Relaxed structures: HfFeCoGa

In HfFeCoGa, one Co atom in 8 was replaced by Ni or Ir. All runs used one cell of 32 atoms, in which the atoms and the lattice relaxed.

HfFeCoGa (F-43m), relaxed in PBEsol:
{"group": "F-43m", "cell": {"a": 5.931}, "sites": [["Co", "4c", 0.25, 0.25, 0.25], ["Fe", "4d", 0.25, 0.25, 0.75], ["Ga", "4b", 0, 0, 0.5], ["Hf", "4a", 0, 0, 0]]}

HfFeCoGa (F-43m), relaxed in r2SCAN+rVV10+SOC:
{"group": "F-43m", "cell": {"a": 5.936}, "sites": [["Co", "4c", 0.25, 0.25, 0.25], ["Fe", "4d", 0.25, 0.25, 0.75], ["Ga", "4b", 0, 0, 0.5], ["Hf", "4a", 0, 0, 0]]}

HfFeCoGa (F-43m), relaxed in HSE06:
{"group": "F-43m", "cell": {"a": 5.962}, "sites": [["Co", "4c", 0.25, 0.25, 0.25], ["Fe", "4d", 0.25, 0.25, 0.75], ["Ga", "4b", 0, 0, 0.5], ["Hf", "4a", 0, 0, 0]]}

Ni substituting for Co in HfFeCoGa (F-43m), 1 in 8, relaxed in r2SCAN:
{"group": "F-43m", "cell": {"a": 11.926}, "sites": [["Co", "4b", 0, 0, 0.5], ["Co", "24g", 0, 0.25, 0.25], ["Fe", "4c", 0.25, 0.25, 0.25], ["Fe", "4d", 0.25, 0.25, 0.75], ["Fe", "24f", 0, 0, 0.2498], ["Ga", "16e", 0.1246, 0.1246, 0.3754], ["Ga", "16e", 0.1254, 0.1254, 0.8746], ["Hf", "16e", 0.1247, 0.1247, 0.6247], ["Hf", "16e", 0.1257, 0.1257, 0.1257], ["Ni", "4a", 0, 0, 0]]}

Ni substituting for Co in HfFeCoGa (F-43m), 1 in 8, relaxed in PBEsol:
{"group": "F-43m", "cell": {"a": 11.872}, "sites": [["Co", "4b", 0, 0, 0.5], ["Co", "24g", 0.0001, 0.25, 0.25], ["Fe", "4c", 0.25, 0.25, 0.25], ["Fe", "4d", 0.25, 0.25, 0.75], ["Fe", "24f", 0, 0, 0.2498], ["Ga", "16e", 0.1247, 0.1247, 0.3753], ["Ga", "16e", 0.1255, 0.1255, 0.8745], ["Hf", "16e", 0.1248, 0.1248, 0.6248], ["Hf", "16e", 0.1257, 0.1257, 0.1257], ["Ni", "4a", 0, 0, 0]]}

Ni substituting for Co in HfFeCoGa (F-43m), 1 in 8, relaxed in r2SCAN+rVV10+SOC:
{"group": "F-43m", "cell": {"a": 11.881}, "sites": [["Co", "4b", 0, 0, 0.5], ["Co", "24g", 0, 0.25, 0.25], ["Fe", "4c", 0.25, 0.25, 0.25], ["Fe", "4d", 0.25, 0.25, 0.75], ["Fe", "24f", 0, 0, 0.2498], ["Ga", "16e", 0.1246, 0.1246, 0.3754], ["Ga", "16e", 0.1254, 0.1254, 0.8746], ["Hf", "16e", 0.1247, 0.1247, 0.6247], ["Hf", "16e", 0.1256, 0.1256, 0.1256], ["Ni", "4a", 0, 0, 0]]}

Ni substituting for Co in HfFeCoGa (F-43m), 1 in 8, relaxed in HSE06:
{"group": "F-43m", "cell": {"a": 11.936}, "sites": [["Co", "4b", 0, 0, 0.5], ["Co", "24g", 0, 0.25, 0.25], ["Fe", "4c", 0.25, 0.25, 0.25], ["Fe", "4d", 0.25, 0.25, 0.75], ["Fe", "24f", 0, 0, 0.2503], ["Ga", "16e", 0.1245, 0.1245, 0.3755], ["Ga", "16e", 0.1252, 0.1252, 0.8748], ["Hf", "16e", 0.1247, 0.1247, 0.6247], ["Hf", "16e", 0.1257, 0.1257, 0.1257], ["Ni", "4a", 0, 0, 0]]}

Ir substituting for Co in HfFeCoGa (F-43m), 1 in 8, relaxed in r2SCAN:
{"group": "F-43m", "cell": {"a": 11.968}, "sites": [["Co", "4b", 0, 0, 0.5], ["Co", "24g", 0.0002, 0.25, 0.75], ["Fe", "4c", 0.25, 0.25, 0.25], ["Fe", "4d", 0.25, 0.25, 0.75], ["Fe", "24f", 0, 0, 0.2503], ["Ga", "16e", 0.1243, 0.1243, 0.3757], ["Ga", "16e", 0.1271, 0.1271, 0.8729], ["Hf", "16e", 0.1247, 0.1247, 0.6247], ["Hf", "16e", 0.1273, 0.1273, 0.1273], ["Ir", "4a", 0, 0, 0]]}

Ir substituting for Co in HfFeCoGa (F-43m), 1 in 8, relaxed in PBEsol:
{"group": "F-43m", "cell": {"a": 11.914}, "sites": [["Co", "4b", 0, 0, 0.5], ["Co", "24g", 0.0003, 0.25, 0.75], ["Fe", "4c", 0.25, 0.25, 0.25], ["Fe", "4d", 0.25, 0.25, 0.75], ["Fe", "24f", 0, 0, 0.25], ["Ga", "16e", 0.1242, 0.1242, 0.3758], ["Ga", "16e", 0.1272, 0.1272, 0.8728], ["Hf", "16e", 0.1247, 0.1247, 0.6247], ["Hf", "16e", 0.1275, 0.1275, 0.1275], ["Ir", "4a", 0, 0, 0]]}

Ir substituting for Co in HfFeCoGa (F-43m), 1 in 8, relaxed in r2SCAN+rVV10+SOC:
{"group": "F-43m", "cell": {"a": 11.924}, "sites": [["Co", "4b", 0, 0, 0.5], ["Co", "24g", 0.0003, 0.25, 0.75], ["Fe", "4c", 0.25, 0.25, 0.25], ["Fe", "4d", 0.25, 0.25, 0.75], ["Fe", "24f", 0, 0, 0.2502], ["Ga", "16e", 0.1243, 0.1243, 0.3757], ["Ga", "16e", 0.127, 0.127, 0.873], ["Hf", "16e", 0.1247, 0.1247, 0.6247], ["Hf", "16e", 0.1274, 0.1274, 0.1274], ["Ir", "4a", 0, 0, 0]]}

Ir substituting for Co in HfFeCoGa (F-43m), 1 in 8, relaxed in HSE06:
{"group": "F-43m", "cell": {"a": 11.976}, "sites": [["Co", "4b", 0, 0, 0.5], ["Co", "24g", 0.0002, 0.25, 0.75], ["Fe", "4c", 0.25, 0.25, 0.25], ["Fe", "4d", 0.25, 0.25, 0.75], ["Fe", "24f", 0, 0, 0.2503], ["Ga", "16e", 0.1243, 0.1243, 0.3757], ["Ga", "16e", 0.1267, 0.1267, 0.8733], ["Hf", "16e", 0.1249, 0.1249, 0.6249], ["Hf", "16e", 0.1274, 0.1274, 0.1274], ["Ir", "4a", 0, 0, 0]]}
